Relaxed structures: CuO

The crystal structure of CuO at 2.5 GPa was changed from P63/mmc to wurtzite or P4/nmm. The composition was held, and the atoms and the lattice relaxed at 2.5 GPa within each structure's symmetry.

CuO (P63mc), at 2.5 GPa, relaxed in PBEsol (Quantum ESPRESSO):
{"group": "P6_3mc", "cell": {"a": 3.048, "c": 5.37}, "sites": [["Cu", "2b", "1/3", "2/3", 0.0127], ["O", "2b", "1/3", "2/3", 0.3633]]}
